Relaxed structures: Mg4Sn3GeN8

In Mg4Sn3GeN8, every N atom was replaced by P, As or Sb. Each began in the structure of Mg4Sn3GeN8, and the atoms and the lattice relaxed within its symmetry.

Mg4Sn3GeP8 (P1), relaxed in r2SCAN (VASP):
16
Lattice="7.0202 -0.0047 0.0026 -0.0058 8.2637 -0.0054 0.0024 -0.0041 6.682" pbc="T T T"
Mg 0.662 1.027 0.04
Mg 4.092 3.081 0.049
Sn 4.034 7.272 0.047
Sn 0.536 5.175 0.058
P 0.772 1.026 2.588
P 4.064 2.956 2.604
P 0.479 5.151 2.572
P 3.977 7.349 2.583
Ge 2.974 1.032 3.384
Sn 6.471 3.021 3.402
Mg 2.89 5.144 3.377
Mg 6.403 7.282 3.383
P 2.984 1.037 5.729
P 6.476 3.08 5.918
P 2.91 5.175 5.929
P 6.407 7.235 5.924

Mg4Sn3GeP8 (P1), relaxed in PBEsol (VASP):
16
Lattice="7.0071 -0.0047 0.0038 -0.0059 8.2593 -0.0067 0.0035 -0.0052 6.663" pbc="T T T"
Mg 0.667 1.024 0.039
Sn 4.025 7.268 0.047
Mg 4.087 3.085 0.052
Sn 0.535 5.174 0.055
P 0.771 1.024 2.581
P 4.057 2.952 2.599
P 0.473 5.152 2.567
P 3.962 7.339 2.579
Ge 2.97 1.03 3.377
Sn 6.461 3.018 3.392
Mg 2.883 5.134 3.36
Mg 6.383 7.283 3.368
P 2.987 1.04 5.717
P 6.468 3.074 5.905
P 2.908 5.171 5.909
P 6.397 7.233 5.906

Mg4Sn3GeAs8 (P1), relaxed in r2SCAN (VASP):
16
Lattice="7.2793 -0.0032 0.0022 -0.0041 8.5337 -0.0061 0.0021 -0.0046 6.9286" pbc="T T T"
Mg 0.697 1.06 0.043
Mg 4.262 3.187 0.054
Sn 0.562 5.346 0.058
Sn 4.188 7.506 0.05
As 0.781 1.038 2.668
As 4.207 3.079 2.685
As 0.503 5.339 2.674
As 4.133 7.562 2.688
Ge 3.08 1.066 3.512
Sn 6.708 3.123 3.524
Mg 2.982 5.31 3.504
Mg 6.626 7.52 3.513
As 3.091 1.091 5.962
As 6.714 3.165 6.142
As 3.028 5.325 6.131
As 6.654 7.492 6.128

Mg4Sn3GeAs8 (P1), relaxed in PBEsol (VASP):
16
Lattice="7.2737 -0.0029 0.0031 -0.0038 8.5365 -0.0073 0.0029 -0.0056 6.9171" pbc="T T T"
Mg 0.708 1.058 0.043
Sn 4.185 7.508 0.05
Mg 4.267 3.195 0.057
Sn 0.563 5.35 0.055
As 0.781 1.036 2.665
As 4.203 3.079 2.683
As 0.492 5.344 2.671
As 4.118 7.558 2.684
Ge 3.079 1.066 3.506
Sn 6.703 3.121 3.516
Mg 2.972 5.305 3.492
Mg 6.609 7.529 3.503
As 3.102 1.096 5.954
As 6.717 3.162 6.134
As 3.03 5.326 6.119
As 6.652 7.497 6.119

Mg4Sn3GeSb8 (P1), relaxed in r2SCAN (VASP):
16
Lattice="7.8764 -0.0012 0.0009 -0.0018 9.193 -0.0065 0.0009 -0.0049 7.5075" pbc="T T T"
Mg 0.759 1.144 0.051
Mg 4.627 3.44 0.062
Sn 0.61 5.769 0.064
Sn 4.532 8.079 0.06
Sb 0.836 1.105 2.883
Sb 4.561 3.339 2.898
Sb 0.55 5.753 2.894
Sb 4.484 8.128 2.911
Ge 3.334 1.154 3.806
Sn 7.258 3.361 3.814
Mg 3.219 5.72 3.8
Mg 7.162 8.099 3.812
Sb 3.341 1.182 6.475
Sb 7.265 3.413 6.648
Sb 3.271 5.73 6.634
Sb 7.193 8.084 6.635

Mg4Sn3GeSb8 (P1), relaxed in PBEsol (VASP):
16
Lattice="7.8506 -0.0009 0.0017 -0.0015 9.1648 -0.0084 0.0016 -0.0064 7.4715" pbc="T T T"
Mg 0.772 1.14 0.051
Mg 4.622 3.44 0.064
Sn 0.609 5.755 0.06
Sn 4.516 8.053 0.059
Sb 0.835 1.096 2.871
Sb 4.548 3.325 2.887
Sb 0.535 5.738 2.881
Sb 4.455 8.095 2.897
Ge 3.324 1.148 3.788
Sn 7.236 3.345 3.793
Mg 3.198 5.691 3.774
Mg 7.124 8.08 3.79
Sb 3.346 1.183 6.445
Sb 7.252 3.399 6.617
Sb 3.262 5.712 6.599
Sb 7.171 8.064 6.605
